W3Mo3SnGe (R3)

W3Mo3SnGe was modelled from Nb3Mo3SnGe (R3) by replacing Nb by W.

We optimised the atoms and lattice with plane-wave r2SCAN in our DFT code, keeping the symmetry. For comparison we relaxed it with PBEsol (our DFT code).

Computing times, on virtual CPUs of a shared AMD EPYC server
Method | k-points | One run
r2SCAN (our DFT code) | 8×8×8 | 1.6 min on 1 CPU
PBEsol (our DFT code) | 8×8×8 | 70 s on 1 CPU
mBEEF (VASP) | 8×8×8 | not given
r2SCAN+SOC (our DFT code) | 8×8×8 | 2.2 min on 2 CPUs
HSE06 (our DFT code) | 7×7×7 | 60 s on 8 CPUs
HISS (our DFT code) | 7×7×7 | 68 s on 8 CPUs
One run is the wall time to compute the 8-atom cell from scratch, at fixed geometry with those k-points, plus any analysis of its bands, orbitals and charges, which differs between methods.

The resistivity is only the part that phonons cause in a perfect, ordered crystal, by the Boltzmann equation with harmonic phonons and no thermal expansion. In tests, half of 74 compounds measured 1.1 to 2 times r2SCAN's value, or 1.2 to 2.1 times PBEsol's, in part from their defects. A quarter measured more, carbides often several times as much, and a few about a third less than was computed. Spin-orbit coupling is left out, and can matter with W: in tests with Ta, W, Re, Ir and Pt, leaving it out put the resistivity 4 to 36% low. The mean over directions is the inverse of the mean conductivity, and is near a polycrystal's value.

The crystal is trigonal (R3). Its primitive cell in fractional coordinates:
a, b, c = 5.028, 5.028, 5.028 Å; α, β, γ = 89.98°, 89.98°, 89.98°
Ge 0.2522 0.2522 0.2522
W 0.0034 0.7514 0.2451
W 0.2451 0.0034 0.7514
W 0.7514 0.2451 0.0034
Mo 0.2455 0.494 0.7509
Mo 0.7509 0.2455 0.494
Mo 0.494 0.7509 0.2455
Sn 0.7441 0.7441 0.7441

At 0 K, r2SCAN finds no imaginary vibration in a supercell of 64 atoms. In r2SCAN it is unstable against its elements.

Property | r2SCAN | PBEsol
Formation energy (eV/atom) | 0.129 | 0.073
Volume per atom (Å³) | 15.89 | 15.67
Resistivity from phonons at 300 K (mean over directions), in μΩ cm | 18.1 | 17.8
Bulk modulus (GPa) | n/a | 257

It has no band gap in r2SCAN, and the states at the Fermi level are mainly Mo d and W d. It has none in HSE06 or HISS either.